Relaxed structures: SiN2

In SiN2, one Si atom in 16 was replaced by V or Ru. All runs used one cell of 48 atoms, in which the atoms and the lattice relaxed.

V substituting for Si in SiN2 (Pa-3), 1 in 16, spin-polarized, relaxed in r2SCAN (our DFT code):
{"group": "R-3", "cell": {"a": 12.625, "c": 7.726}, "sites": [["N", "6c", 0, 0, 0.4044], ["N", "18f", 0.0005, 0.5002, 0.5955], ["N", "18f", 0.0202, 0.6354, 0.1349], ["N", "18f", 0.0205, 0.1401, 0.1404], ["N", "18f", 0.0321, 0.2181, 0.469], ["N", "18f", 0.0524, 0.8522, 0.2001], ["Si", "9e", 0, 0.5, 0], ["Si", "18f", 0.0001, 0.7491, 0.9996], ["Si", "18f", 0.0834, 0.9161, 0.6654], ["V", "3a", 0, 0, 0]]}

V substituting for Si in SiN2 (Pa-3), 1 in 16, spin-polarized, relaxed in PBEsol (Quantum ESPRESSO):
{"group": "R-3", "cell": {"a": 12.627, "c": 7.728}, "sites": [["N", "6c", 0, 0, 0.4052], ["N", "18f", 0.0005, 0.5002, 0.5947], ["N", "18f", 0.0206, 0.6356, 0.1353], ["N", "18f", 0.0211, 0.1399, 0.1403], ["N", "18f", 0.0318, 0.2184, 0.4692], ["N", "18f", 0.0527, 0.8526, 0.1999], ["Si", "9e", 0, 0.5, 0], ["Si", "18f", 0.0001, 0.7492, 0.9997], ["Si", "18f", 0.0834, 0.9162, 0.6655], ["V", "3a", 0, 0, 0]]}

V substituting for Si in SiN2 (Pa-3), 1 in 16, spin-polarized, relaxed in mBEEF (VASP):
{"group": "R-3", "cell": {"a": 12.601, "c": 7.711}, "sites": [["N", "6c", 0, 0, 0.4039], ["N", "18f", 0.0005, 0.5002, 0.596], ["N", "18f", 0.0199, 0.6353, 0.1347], ["N", "18f", 0.0201, 0.1402, 0.1405], ["N", "18f", 0.0323, 0.218, 0.4689], ["N", "18f", 0.0523, 0.8519, 0.2002], ["Si", "9e", 0, 0.5, 0], ["Si", "18f", 0.0001, 0.7491, 0.9996], ["Si", "18f", 0.0834, 0.916, 0.6654], ["V", "3a", 0, 0, 0]]}

Ru substituting for Si in SiN2 (Pa-3), 1 in 16, spin-polarized, relaxed in r2SCAN (our DFT code):
{"group": "R-3", "cell": {"a": 12.647, "c": 7.739}, "sites": [["N", "6c", 0, 0, 0.4044], ["N", "18f", 0.0005, 0.5002, 0.5954], ["N", "18f", 0.0203, 0.6355, 0.135], ["N", "18f", 0.021, 0.1419, 0.1419], ["N", "18f", 0.0321, 0.2182, 0.4692], ["N", "18f", 0.0529, 0.8518, 0.2008], ["Ru", "3a", 0, 0, 0], ["Si", "9e", 0, 0.5, 0], ["Si", "18f", 0.0002, 0.7488, 0.9997], ["Si", "18f", 0.0835, 0.916, 0.665]]}

Ru substituting for Si in SiN2 (Pa-3), 1 in 16, spin-polarized, relaxed in PBEsol (Quantum ESPRESSO):
{"group": "R-3", "cell": {"a": 12.648, "c": 7.74}, "sites": [["N", "6c", 0, 0, 0.4053], ["N", "18f", 0.0005, 0.5002, 0.5946], ["N", "18f", 0.0208, 0.6357, 0.1353], ["N", "18f", 0.0216, 0.1417, 0.1416], ["N", "18f", 0.0318, 0.2184, 0.4694], ["N", "18f", 0.0531, 0.8523, 0.2006], ["Ru", "3a", 0, 0, 0], ["Si", "9e", 0, 0.5, 0], ["Si", "18f", 0.0001, 0.7489, 0.9997], ["Si", "18f", 0.0834, 0.9161, 0.6652]]}

Ru substituting for Si in SiN2 (Pa-3), 1 in 16, spin-polarized, relaxed in mBEEF (VASP):
{"group": "R-3", "cell": {"a": 12.62, "c": 7.721}, "sites": [["N", "6c", 0, 0, 0.404], ["N", "18f", 0.0005, 0.5002, 0.5959], ["N", "18f", 0.02, 0.6353, 0.1348], ["N", "18f", 0.0206, 0.1416, 0.1416], ["N", "18f", 0.0322, 0.218, 0.469], ["N", "18f", 0.0527, 0.8516, 0.2009], ["Ru", "3a", 0, 0, 0], ["Si", "9e", 0, 0.5, 0], ["Si", "18f", 0.0002, 0.7488, 0.9997], ["Si", "18f", 0.0835, 0.916, 0.665]]}
